Relaxed structures: LaAg3Zn2

Films of LaAg3Zn2 with (10-10) faces were cut to different thicknesses. Each has the bulk's composition, and bare surfaces. The in-plane lattice was held at the bulk's, and all atoms relaxed.

LaAg3Zn2 (P63/mmc), relaxed in PBEsol:
{"group": "P6_3/mmc", "cell": {"a": 4.526, "c": 13.224}, "sites": [["Ag", "2a", 0, 0, 0], ["Ag", "4f", "1/3", "2/3", 0.0947], ["La", "2b", 0, 0, 0.25], ["Zn", "4f", "1/3", "2/3", 0.6081]]}

The (10-10) surface of LaAg3Zn2 (P63/mmc), 3.9 Å film, relaxed in r2SCAN:
12
Lattice="4.5637 0 0 0 13.4922 0 0 0 15.617" pbc="T T F"
Ag 0 1.959 6.567
Ag 0 4.787 6.567
Zn 0 7.586 6.674
Zn 0 12.652 6.674
La 2.282 10.119 7.228
Ag 2.282 0 7.808
Ag 2.282 6.746 7.808
La 2.282 3.373 8.389
Zn 0 0.84 8.943
Zn 0 5.906 8.943
Ag 0 8.705 9.05
Ag 0 11.533 9.05

The (10-10) surface of LaAg3Zn2 (P63/mmc), 3.9 Å film, relaxed in PBEsol:
12
Lattice="4.5252 0 0 0 13.2311 0 0 0 15.617" pbc="T T F"
Ag 0 1.914 6.578
Ag 0 4.702 6.578
Zn 0 7.441 6.666
Zn 0 12.406 6.666
La 2.263 9.923 7.276
Ag 2.263 0 7.808
Ag 2.263 6.616 7.808
La 2.263 3.308 8.341
Zn 0 0.825 8.951
Zn 0 5.79 8.951
Ag 0 8.53 9.039
Ag 0 11.317 9.039

The (10-10) surface of LaAg3Zn2 (P63/mmc), 7.9 Å film, relaxed in r2SCAN:
24
Lattice="4.5637 0 0 0 13.4922 0 0 0 19.5424" pbc="T T F"
Ag 0 1.252 6.385
Ag 0 5.494 6.385
Zn 0 8.111 6.809
Zn 0 12.127 6.809
La 2.282 3.373 7.527
Ag 2.282 6.847 7.493
Ag 2.282 13.391 7.493
La 2.282 10.119 7.996
Zn 0 1.654 8.955
Zn 0 5.092 8.955
Ag 0 7.807 9.445
Ag 0 12.431 9.445
Ag 2.282 1.061 10.097
Ag 2.282 5.685 10.097
Zn 2.282 8.401 10.587
Zn 2.282 11.838 10.587
La 0 3.373 11.546
Ag 0 0.101 12.049
Ag 0 6.645 12.049
La 0 10.119 12.015
Zn 2.282 1.365 12.733
Zn 2.282 5.381 12.733
Ag 2.282 7.998 13.157
Ag 2.282 12.24 13.157

The (10-10) surface of LaAg3Zn2 (P63/mmc), 7.9 Å film, relaxed in PBEsol:
24
Lattice="4.5252 0 0 0 13.2311 0 0 0 19.5424" pbc="T T F"
Ag 0 1.246 6.424
Ag 0 5.369 6.424
Zn 0 7.976 6.799
Zn 0 11.871 6.799
Ag 2.263 6.706 7.538
Ag 2.263 13.141 7.538
La 2.263 3.308 7.555
La 2.263 9.923 7.996
Zn 0 1.641 8.978
Zn 0 4.974 8.978
Ag 0 7.659 9.418
Ag 0 12.187 9.418
Ag 2.263 1.044 10.125
Ag 2.263 5.572 10.125
Zn 2.263 8.257 10.565
Zn 2.263 11.59 10.565
La 0 3.308 11.547
Ag 0 0.091 12.005
Ag 0 6.525 12.005
La 0 9.923 11.987
Zn 2.263 1.36 12.743
Zn 2.263 5.255 12.743
Ag 2.263 7.862 13.119
Ag 2.263 11.985 13.119

The (10-10) surface of LaAg3Zn2 (P63/mmc), 11.8 Å film, relaxed in r2SCAN:
36
Lattice="4.5637 0 0 0 13.4922 0 0 0 23.4679" pbc="T T F"
Ag 0 1.877 6.517
Ag 0 4.869 6.517
Zn 0 7.588 6.805
Zn 0 12.65 6.805
La 2.282 10.119 7.539
Ag 2.282 0.03 7.746
Ag 2.282 6.716 7.746
La 2.282 3.373 8.113
Zn 0 1.065 9.065
Zn 0 5.681 9.065
Ag 0 8.553 9.223
Ag 0 11.685 9.223
Ag 2.282 1.097 10.447
Ag 2.282 5.649 10.447
Zn 2.282 8.4 10.439
Zn 2.282 11.838 10.439
La 0 3.373 11.445
Ag 0 0 11.734
Ag 0 6.746 11.734
La 0 10.119 12.023
Zn 2.282 1.654 13.029
Zn 2.282 5.092 13.029
Ag 2.282 7.844 13.021
Ag 2.282 12.395 13.021
Ag 0 1.807 14.245
Ag 0 4.939 14.245
Zn 0 7.812 14.403
Zn 0 12.427 14.403
La 2.282 10.119 15.355
Ag 2.282 6.776 15.722
Ag 2.282 13.462 15.722
La 2.282 3.373 15.929
Zn 0 0.842 16.663
Zn 0 5.904 16.663
Ag 0 8.623 16.951
Ag 0 11.615 16.951

The (10-10) surface of LaAg3Zn2 (P63/mmc), 11.8 Å film, relaxed in PBEsol:
36
Lattice="4.5252 0 0 0 13.2311 0 0 0 23.4679" pbc="T T F"
Ag 0 1.852 6.601
Ag 0 4.764 6.601
Zn 0 7.452 6.829
Zn 0 12.395 6.829
La 2.263 9.923 7.528
Ag 2.263 0.003 7.816
Ag 2.263 6.613 7.816
La 2.263 3.308 8.171
Zn 0 0.986 9.103
Zn 0 5.629 9.103
Ag 0 8.438 9.231
Ag 0 11.409 9.231
Zn 2.263 8.279 10.44
Zn 2.263 11.568 10.44
Ag 2.263 1.071 10.476
Ag 2.263 5.545 10.476
La 0 3.308 11.412
Ag 0 0 11.734
Ag 0 6.616 11.734
La 0 9.923 12.056
Zn 2.263 1.663 13.028
Zn 2.263 4.952 13.028
Ag 2.263 7.686 12.992
Ag 2.263 12.16 12.992
Ag 0 1.822 14.237
Ag 0 4.793 14.237
Zn 0 7.602 14.365
Zn 0 12.245 14.365
La 2.263 9.923 15.296
Ag 2.263 6.618 15.652
Ag 2.263 13.229 15.652
La 2.263 3.308 15.94
Zn 0 0.836 16.639
Zn 0 5.78 16.639
Ag 0 8.468 16.867
Ag 0 11.379 16.867
